Relaxed structures: Mg5SSe4

In Mg5SSe4, every S atom was replaced by O or Te. Each began in the structure of Mg5SSe4, and the atoms and the lattice relaxed within its symmetry.

Mg5SSe4 (Immm), relaxed in PBEsol (VASP):
{"group": "Immm", "cell": {"a": 3.812, "b": 5.398, "c": 19.083}, "sites": [["Mg", "2a", 0, 0, 0], ["Mg", "4i", 0, 0, 0.2018], ["Mg", "4i", 0, 0, 0.4058], ["S", "2d", 0, 0.5, 0], ["Se", "4j", 0, 0.5, 0.1976], ["Se", "4j", 0, 0.5, 0.4007]]}

Mg5SSe4 (Immm), relaxed in MS2 (VASP):
{"group": "Immm", "cell": {"a": 3.813, "b": 5.401, "c": 19.091}, "sites": [["Mg", "2a", 0, 0, 0], ["Mg", "4i", 0, 0, 0.2017], ["Mg", "4i", 0, 0, 0.4058], ["S", "2d", 0, 0.5, 0], ["Se", "4j", 0, 0.5, 0.1977], ["Se", "4j", 0, 0.5, 0.4008]]}

Mg5SSe4 (Immm), relaxed in HSE06 (VASP):
{"group": "Immm", "cell": {"a": 3.818, "b": 5.406, "c": 19.113}, "sites": [["Mg", "2a", 0, 0, 0], ["Mg", "4i", 0, 0, 0.2017], ["Mg", "4i", 0, 0, 0.4057], ["S", "2d", 0, 0.5, 0], ["Se", "4j", 0, 0.5, 0.1978], ["Se", "4j", 0, 0.5, 0.4008]]}

Mg5SSe4 (Immm), relaxed in vdW-DF-cx (SIESTA):
{"group": "Immm", "cell": {"a": 3.859, "b": 5.461, "c": 19.31}, "sites": [["Mg", "2a", 0, 0, 0], ["Mg", "4i", 0, 0, 0.2018], ["Mg", "4i", 0, 0, 0.4056], ["S", "2d", 0, 0.5, 0], ["Se", "4j", 0, 0.5, 0.1977], ["Se", "4j", 0, 0.5, 0.4006]]}

Mg5OSe4 (Immm), unstable to distortion according to a learned potential, relaxed in r2SCAN (VASP):
{"group": "Immm", "cell": {"a": 3.64, "b": 5.307, "c": 18.767}, "sites": [["Mg", "2a", 0, 0, 0], ["Mg", "4i", 0, 0, 0.2061], ["Mg", "4i", 0, 0, 0.4226], ["O", "2d", 0, 0.5, 0], ["Se", "4j", 0, 0.5, 0.1915], ["Se", "4j", 0, 0.5, 0.4028]]}

Mg5OSe4 (Immm), unstable to distortion according to a learned potential, relaxed in PBEsol (VASP):
{"group": "Immm", "cell": {"a": 3.626, "b": 5.289, "c": 18.762}, "sites": [["Mg", "2a", 0, 0, 0], ["Mg", "4i", 0, 0, 0.2068], ["Mg", "4i", 0, 0, 0.4232], ["O", "2d", 0, 0.5, 0], ["Se", "4j", 0, 0.5, 0.1905], ["Se", "4j", 0, 0.5, 0.402]]}

Mg5OSe4 (Immm), unstable to distortion according to a learned potential, relaxed in MS2 (VASP):
{"group": "Immm", "cell": {"a": 3.633, "b": 5.291, "c": 18.733}, "sites": [["Mg", "2a", 0, 0, 0], ["Mg", "4i", 0, 0, 0.2066], ["Mg", "4i", 0, 0, 0.423], ["O", "2d", 0, 0.5, 0], ["Se", "4j", 0, 0.5, 0.1909], ["Se", "4j", 0, 0.5, 0.4024]]}

Mg5OSe4 (Immm), unstable to distortion according to a learned potential, relaxed in HSE06 (VASP):
{"group": "Immm", "cell": {"a": 3.63, "b": 5.297, "c": 18.77}, "sites": [["Mg", "2a", 0, 0, 0], ["Mg", "4i", 0, 0, 0.2066], ["Mg", "4i", 0, 0, 0.4231], ["O", "2d", 0, 0.5, 0], ["Se", "4j", 0, 0.5, 0.1911], ["Se", "4j", 0, 0.5, 0.4025]]}

Mg5TeSe4 (Immm), relaxed in r2SCAN (VASP):
{"group": "Immm", "cell": {"a": 3.929, "b": 5.579, "c": 19.692}, "sites": [["Mg", "2a", 0, 0, 0], ["Mg", "4i", 0, 0, 0.1975], ["Mg", "4i", 0, 0, 0.3903], ["Se", "4j", 0, 0.5, 0.2036], ["Se", "4j", 0, 0.5, 0.3979], ["Te", "2d", 0, 0.5, 0]]}

Mg5TeSe4 (Immm), relaxed in PBEsol (VASP):
{"group": "Immm", "cell": {"a": 3.916, "b": 5.557, "c": 19.614}, "sites": [["Mg", "2a", 0, 0, 0], ["Mg", "4i", 0, 0, 0.1972], ["Mg", "4i", 0, 0, 0.3902], ["Se", "4j", 0, 0.5, 0.204], ["Se", "4j", 0, 0.5, 0.3984], ["Te", "2d", 0, 0.5, 0]]}

Mg5TeSe4 (Immm), relaxed in MS2 (VASP):
{"group": "Immm", "cell": {"a": 3.917, "b": 5.563, "c": 19.63}, "sites": [["Mg", "2a", 0, 0, 0], ["Mg", "4i", 0, 0, 0.1972], ["Mg", "4i", 0, 0, 0.3901], ["Se", "4j", 0, 0.5, 0.2039], ["Se", "4j", 0, 0.5, 0.3981], ["Te", "2d", 0, 0.5, 0]]}

Mg5TeSe4 (Immm), relaxed in vdW-DF-cx (SIESTA):
{"group": "Immm", "cell": {"a": 3.963, "b": 5.621, "c": 19.847}, "sites": [["Mg", "2a", 0, 0, 0], ["Mg", "4i", 0, 0, 0.1972], ["Mg", "4i", 0, 0, 0.3906], ["Se", "4j", 0, 0.5, 0.204], ["Se", "4j", 0, 0.5, 0.3984], ["Te", "2d", 0, 0.5, 0]]}
